Relaxed structures: Rb2Ca2AsSb

The amount of Ba in strained Rb2Ca2AsSb was varied, by putting it in place of one Rb atom (next to 4 As, 4 Ca, 4 Rb and 2 Sb) in cells of 24 and 12 atoms. In each cell the atoms and the lattice normal to the strained plane relaxed.

Ba substituting for Rb (next to 4 As, 4 Ca, 4 Rb and 2 Sb) in Rb2Ca2AsSb (P4mm), under +1.5% of biaxial strain in the (001) plane, 12.5% Ba, relaxed in PBEsol (VASP):
{"group": "I4mm", "cell": {"a": 10.583, "c": 16.105}, "sites": [["As", "8c", 0.2447, 0.2447, 0.6579], ["Ba", "2a", 0, 0, 0.5758], ["Ca", "8d", 0, 0.2483, 0.2428], ["Ca", "8d", 0, 0.2514, 0.7468], ["Rb", "2a", 0, 0, 0.0619], ["Rb", "4b", 0, 0.5, 0.0674], ["Rb", "8c", 0.2476, 0.2476, 0.9351], ["Sb", "2a", 0, 0, 0.3568], ["Sb", "2a", 0, 0, 0.8457], ["Sb", "4b", 0, 0.5, 0.3472]]}

Ba substituting for Rb (next to 4 As, 4 Ca, 4 Rb and 2 Sb) in Rb2Ca2AsSb (P4mm), under +1.5% of biaxial strain in the (001) plane, 25% Ba, relaxed in PBEsol (VASP):
12
Lattice="-5.2917 5.2917 0 -5.2917 -5.2917 0 5.2917 0 8.0194" pbc="T T T"
Sb -2.646 2.646 1.384
Sb -2.646 -2.646 1.788
Rb -5.292 0 2.969
Rb 0 0 2.969
Rb -2.646 2.646 4.936
Ba -2.646 -2.646 5.257
As -5.292 0 6.529
As 0 0 6.529
Ca 0.073 -2.646 7.949
Ca 2.646 -0.073 7.949
Ca -2.646 0.073 7.949
Ca -0.073 2.646 7.949
